Relaxed structures: Np2Ni2In

Films of Np2Ni2In with (100) faces were cut to different thicknesses. Each has the bulk's composition, and bare surfaces. Indices refer to the conventional cell of the ordered crystal (P4/mbm). The in-plane lattice was held at the bulk's, and all atoms relaxed.

The (100) surface of Np2Ni2In (P4/mbm), 3.5 Å film, spin-polarized, not the ground state, relaxed in PBEsol:
5
Lattice="7.0202 0 0 0 3.7292 0 0 0 15.2398" pbc="T T F"
Np 6.086 1.865 6.324
Ni 1.063 0 7.108
In 3.51 0 7.62
Ni 5.957 0 8.132
Np 0.934 1.865 8.916

The (100) surface of Np2Ni2In (P4/mbm), 7.0 Å film, spin-polarized, not the ground state, relaxed in PBEsol:
10
Lattice="7.0202 0 0 0 3.7292 0 0 0 18.7478" pbc="T T F"
Np 6.013 1.865 6.63
Ni 0.881 0 7.001
In 3.464 0 7.414
Ni 6.041 0 8.647
Np 1.151 1.865 8.881
Np 4.661 1.865 9.867
Ni 2.531 0 10.1
In 6.974 0 11.334
Ni 4.392 0 11.747
Np 2.503 1.865 12.117

The (100) surface of Np2Ni2In (P4/mbm), 10.5 Å film, spin-polarized, not the ground state, relaxed in PBEsol:
15
Lattice="7.0202 0 0 0 3.7292 0 0 0 22.2558" pbc="T T F"
Np 6.097 1.865 6.595
Ni 0.965 0 6.97
In 3.55 0 7.413
Ni 6.1 0 8.567
Np 1.297 1.865 8.852
Np 4.654 1.865 9.901
Ni 2.624 0 10.213
In 0 0 11.128
Ni 4.397 0 12.043
Np 2.367 1.865 12.355
Np 5.723 1.865 13.404
Ni 0.92 0 13.689
In 3.47 0 14.843
Ni 6.055 0 15.286
Np 0.924 1.865 15.661
